Relaxed structures: CdSn5O6

Biaxial strain was applied to a sheet of CdSn5O6 in its plane. Positive strain is tensile. Only the atoms relaxed in the strained cells.

A sheet of CdSn5O6, -1.6% biaxial strain in its plane, relaxed in r2SCAN (VASP):
12
Lattice="4.0698 0 0 0 10.545 0 0 0 15.336" pbc="T T F"
Sn 0 5.166 6.443
Sn 0 8.894 6.443
Sn 0 1.757 6.612
O 2.035 5.068 7.382
O 2.035 8.992 7.382
O 2.035 1.757 7.652
O 0 7.03 7.676
O 0 0.024 7.902
O 0 3.491 7.902
Cd 2.035 7.03 8.425
Sn 2.035 3.551 8.868
Sn 2.035 10.509 8.868

A sheet of CdSn5O6, -1.6% biaxial strain in its plane, relaxed in PBEsol (VASP):
12
Lattice="4.1046 0 0 0 10.4867 0 0 0 15.336" pbc="T T F"
Sn 0 5.128 6.453
Sn 0 8.854 6.453
Sn 0 1.748 6.611
O 2.052 5.033 7.366
O 2.052 8.949 7.366
O 2.052 1.748 7.617
O 0 6.991 7.703
O 0 0.024 7.926
O 0 3.471 7.926
Cd 2.052 6.991 8.393
Sn 2.052 3.521 8.871
Sn 2.052 10.461 8.871

A sheet of CdSn5O6, -0.8% biaxial strain in its plane, relaxed in r2SCAN (VASP):
12
Lattice="4.1029 0 0 0 10.6307 0 0 0 15.336" pbc="T T F"
Sn 0 5.202 6.464
Sn 0 8.972 6.464
Sn 0 1.772 6.605
O 2.051 5.105 7.401
O 2.051 9.07 7.401
O 2.051 1.772 7.632
O 0 7.087 7.68
O 0 0.034 7.895
O 0 3.51 7.895
Cd 2.051 7.087 8.398
Sn 2.051 3.559 8.861
Sn 2.051 10.615 8.861

A sheet of CdSn5O6, -0.8% biaxial strain in its plane, relaxed in PBEsol (VASP):
12
Lattice="4.1379 0 0 0 10.572 0 0 0 15.336" pbc="T T F"
Sn 0 5.159 6.473
Sn 0 8.937 6.473
Sn 0 1.762 6.608
O 2.069 5.067 7.386
O 2.069 9.029 7.386
O 2.069 1.762 7.6
O 0 7.048 7.693
O 0 0.036 7.924
O 0 3.488 7.924
Cd 2.069 7.048 8.357
Sn 2.069 3.529 8.866
Sn 2.069 10.567 8.866

A sheet of CdSn5O6, +0.8% biaxial strain in its plane, relaxed in r2SCAN (VASP):
12
Lattice="4.1691 0 0 0 10.8022 0 0 0 15.336" pbc="T T F"
Sn 0 5.272 6.501
Sn 0 9.131 6.501
Sn 0 1.8 6.601
O 2.085 5.178 7.434
O 2.085 9.225 7.434
O 2.085 1.8 7.604
O 0 7.201 7.681
O 0 0.051 7.886
O 0 3.55 7.886
Cd 2.085 7.201 8.334
Sn 2.085 0.016 8.847
Sn 2.085 3.585 8.847

A sheet of CdSn5O6, +0.8% biaxial strain in its plane, relaxed in PBEsol (VASP):
12
Lattice="4.2047 0 0 0 10.7425 0 0 0 15.336" pbc="T T F"
Sn 0 5.219 6.507
Sn 0 9.104 6.507
Sn 0 1.79 6.617
O 2.102 5.137 7.415
O 2.102 9.186 7.415
O 2.102 1.79 7.585
O 0 7.162 7.667
O 0 0.052 7.927
O 0 3.529 7.927
Cd 2.102 7.162 8.274
Sn 2.102 0.023 8.858
Sn 2.102 3.558 8.858

A sheet of CdSn5O6, +1.6% biaxial strain in its plane, relaxed in r2SCAN (VASP):
12
Lattice="4.2022 0 0 0 10.8879 0 0 0 15.336" pbc="T T F"
Sn 0 5.303 6.516
Sn 0 9.215 6.516
Sn 0 1.815 6.608
O 2.101 5.213 7.445
O 2.101 9.304 7.445
O 2.101 1.815 7.602
O 0 7.259 7.67
O 0 0.057 7.887
O 0 3.572 7.887
Cd 2.101 7.259 8.293
Sn 2.101 0.025 8.844
Sn 2.101 3.604 8.844

A sheet of CdSn5O6, +1.6% biaxial strain in its plane, relaxed in PBEsol (VASP):
12
Lattice="4.2381 0 0 0 10.8278 0 0 0 15.336" pbc="T T F"
Sn 0 5.255 6.524
Sn 0 9.182 6.524
Sn 0 1.805 6.62
O 2.119 5.176 7.428
O 2.119 9.261 7.428
O 2.119 1.805 7.576
O 0 7.219 7.665
O 0 0.059 7.925
O 0 3.55 7.925
Cd 2.119 7.219 8.241
Sn 2.119 0.034 8.851
Sn 2.119 3.575 8.851
